Orthorhombic Mn3HgMg2 from first principles

This crystal was modelled from Mn3HgZn2 (Pmmm; itself made from MnZn by substitution) by replacing Zn by Mg.

Method
The geometry is from PBE (VASP, 500 eV cutoff) under symmetry constraints.

Computing times, on virtual CPUs of a shared server
Method | k-points | One run
PBE (VASP) | 10×5×3 | 2.7 min on 8 CPUs
One run is the wall time to compute the 12-atom cell from scratch, at fixed geometry with those k-points, plus any analysis of its bands, orbitals and charges, which differs between methods.

The cell's proportions changed by 49% as it relaxed. The density of states is a broadened average over interpolated bands, and can be 20% or more from the value at the Fermi level itself. The formation energy's elemental references include antiferromagnetic fcc Mn. The spins were started parallel, and another order may lie lower.

Properties
Property | PBE
Formation energy (eV/atom) | 0.266
Spin moment per atom (μB) | 1.69
Volume per atom (Å³) | 17.03
Density of states within 0.4 eV of E_F (states/eV per atom) | 0.86

It has no band gap in PBE, and the states at the Fermi level are mainly Mn d. The machine-learned potential SevenNet-0 has no result, as it relaxes the parent to another structure.

Stability
In PBE it is unstable against its elements.

Structure
Orthorhombic, Pmmm (No. 47), with a = 4.035 Å, b = 5.775 Å, c = 8.767 Å
Mn 2m (0, 0.251, 0), 4u (0, 0.252, 0.335)
Mg 1d (1/2, 0, 1/2), 2t (1/2, 1/2, 0.168), 1h (1/2, 1/2, 1/2)
Hg 2s (1/2, 0, 0.173)